Crystal record: HfMoCN (P-3m1)

This crystal was built from HfMoN2 (P-3m1; itself made from MoN by substitution) by making a 2 + 2 superlattice of N and C (0001) planes.

Structure relaxed by PBE in a DFT program. Relaxed separately: the machine-learned potential PET-OMAD-S.

Computing times, on virtual CPUs of a shared Intel Xeon (Granite Rapids) server
Method | k-points | One run
PBE | 14×14×3 | 62 s on 1 CPU
PET-OMAD-S | n/a | under 1 s on 1 CPU
One run is the wall time to compute the 8-atom cell from scratch, at fixed geometry with those k-points, plus any analysis of its bands, orbitals and charges, which differs between methods.

A machine-learned potential finds that this structure, once disturbed, distorts and gains at least 12 meV per atom. The formation energy's elemental references include diamond-cubic C. The density of states is a broadened average over interpolated bands, and can be 20% or more from the value at the Fermi level itself.

data_HfMoCN
_symmetry_space_group_name_H-M 'P-3m1'
_symmetry_Int_Tables_number 164
_cell_length_a 3.058
_cell_length_b 3.058
_cell_length_c 11.367
_cell_angle_alpha 90
_cell_angle_beta 90
_cell_angle_gamma 120
loop_
_atom_site_label
_atom_site_fract_x
_atom_site_fract_y
_atom_site_fract_z
C1 0.3333 0.6667 0.1165
N1 0.6667 0.3333 0.3779
Mo1 0 0 0
Mo2 0 0 0.5
Hf1 0 0 0.2502

At 0 K, PBE finds no imaginary vibration at the zone centre, though PET-OMAD-S finds it unstable, with imaginary vibration in a supercell of 32 atoms (down to 233i cm⁻¹).

Property | PBE | PET-OMAD-S
Formation energy (eV/atom) | −0.423 | −0.596
Volume per atom (Å³) | 11.50 | 11.12
Bulk modulus (GPa) | 265 | 275
Density of states within 0.4 eV of E_F (states/eV per atom) | 0.57 | n/a
Shear modulus (GPa) | 140 | 154
Debye temperature from elasticity (K) | 527 | 549

It has no band gap in PBE, and the states at the Fermi level are mainly Mo d and Hf d.